Relaxed structures: SrCuGe

In SrCuGe, one Cu atom in 8 was replaced by Li, Ni or Au. All runs used one cell of 24 atoms, in which the atoms and the lattice relaxed.

SrCuGe (P4/nmm), relaxed in r2SCAN:
{"group": "P4/nmm", "origin": 2, "cell": {"a": 4.37, "c": 7.051}, "sites": [["Cu", "2a", 0.25, 0.75, 0], ["Ge", "2c", 0.25, 0.25, 0.8181], ["Sr", "2c", 0.25, 0.25, 0.3176]]}

SrCuGe (P4/nmm), relaxed in PBEsol:
{"group": "P4/nmm", "origin": 2, "cell": {"a": 4.317, "c": 7.021}, "sites": [["Cu", "2a", 0.25, 0.75, 0], ["Ge", "2c", 0.25, 0.25, 0.8183], ["Sr", "2c", 0.25, 0.25, 0.3195]]}

Li substituting for Cu in SrCuGe (P4/nmm), 1 in 8, relaxed in r2SCAN:
{"group": "I-4m2", "cell": {"a": 8.796, "c": 14.029}, "sites": [["Cu", "2b", 0, 0, 0.5], ["Cu", "4f", 0, 0.5, 0.001], ["Cu", "8g", 0.2457, 0.2457, 0], ["Ge", "8i", 0, 0.2506, 0.5891], ["Ge", "8i", 0, 0.2566, 0.0941], ["Li", "2a", 0, 0, 0], ["Sr", "8i", 0, 0.2495, 0.3405], ["Sr", "8i", 0, 0.2506, 0.8412]]}

Li substituting for Cu in SrCuGe (P4/nmm), 1 in 8, relaxed in PBEsol:
{"group": "I-4m2", "cell": {"a": 8.689, "c": 13.966}, "sites": [["Cu", "2b", 0, 0, 0.5], ["Cu", "4f", 0, 0.5, 0.0009], ["Cu", "8g", 0.2458, 0.2458, 0], ["Ge", "8i", 0, 0.2506, 0.5889], ["Ge", "8i", 0, 0.2566, 0.094], ["Li", "2a", 0, 0, 0], ["Sr", "8i", 0, 0.2491, 0.3397], ["Sr", "8i", 0, 0.2508, 0.8402]]}

Ni substituting for Cu in SrCuGe (P4/nmm), 1 in 8, relaxed in r2SCAN:
{"group": "I-4m2", "cell": {"a": 8.718, "c": 14.119}, "sites": [["Cu", "2b", 0, 0, 0.5], ["Cu", "4f", 0, 0.5, 0.5008], ["Cu", "8g", 0.2494, 0.2494, 0.5], ["Ge", "8i", 0, 0.2439, 0.0874], ["Ge", "8i", 0, 0.2498, 0.5917], ["Ni", "2a", 0, 0, 0], ["Sr", "8i", 0, 0.2505, 0.8401], ["Sr", "8i", 0, 0.2508, 0.342]]}

Ni substituting for Cu in SrCuGe (P4/nmm), 1 in 8, relaxed in PBEsol:
{"group": "I-4m2", "cell": {"a": 8.612, "c": 14.063}, "sites": [["Cu", "2b", 0, 0, 0.5], ["Cu", "4f", 0, 0.5, 0.5005], ["Cu", "8g", 0.2493, 0.2493, 0.5], ["Ge", "8i", 0, 0.2444, 0.0873], ["Ge", "8i", 0, 0.2499, 0.5916], ["Ni", "2a", 0, 0, 0], ["Sr", "8i", 0, 0.2501, 0.8394], ["Sr", "8i", 0, 0.2511, 0.3409]]}

Au substituting for Cu in SrCuGe (P4/nmm), 1 in 8, relaxed in r2SCAN:
{"group": "I-4m2", "cell": {"a": 8.796, "c": 14.137}, "sites": [["Au", "2a", 0, 0, 0], ["Cu", "2b", 0, 0, 0.5], ["Cu", "4f", 0, 0.5, 0.0002], ["Cu", "8g", 0.2482, 0.2482, 0.5], ["Ge", "8i", 0, 0.2506, 0.5908], ["Ge", "8i", 0, 0.2597, 0.0942], ["Sr", "8i", 0, 0.2471, 0.3412], ["Sr", "8i", 0, 0.2518, 0.8408]]}

Au substituting for Cu in SrCuGe (P4/nmm), 1 in 8, relaxed in PBEsol:
{"group": "I-4m2", "cell": {"a": 8.686, "c": 14.082}, "sites": [["Au", "2a", 0, 0, 0], ["Cu", "2b", 0, 0, 0.5], ["Cu", "4f", 0, 0.5, 0.5002], ["Cu", "8g", 0.2494, 0.2494, 0.5], ["Ge", "8i", 0, 0.2508, 0.5902], ["Ge", "8i", 0, 0.26, 0.0947], ["Sr", "8i", 0, 0.2469, 0.3404], ["Sr", "8i", 0, 0.2519, 0.8397]]}
